Relaxed structures: Sn2GeSi

In Sn2GeSi, every Ge atom was replaced by C or Pb. Each began in the structure of Sn2GeSi, and the atoms and the lattice relaxed within its symmetry.

Sn2CSi (P3m1), relaxed in PBE (GPAW):
{"group": "P3m1", "cell": {"a": 3.913, "c": 6.599}, "sites": [["C", "1c", "2/3", "1/3", 0.5634], ["Si", "1a", 0, 0, 0.0687], ["Sn", "1a", 0, 0, 0.4673], ["Sn", "1c", "2/3", "1/3", 0.9006]]}

Sn2PbSi (P3m1), held on the lattice of Sn2GeSi, relaxed in PBE (GPAW):
{"group": "P3m1", "cell": {"a": 4.323, "c": 7.117}, "sites": [["Pb", "1c", "2/3", "1/3", 0.5716], ["Si", "1a", 0, 0, 0.0562], ["Sn", "1a", 0, 0, 0.41], ["Sn", "1c", "2/3", "1/3", 0.9622]]}
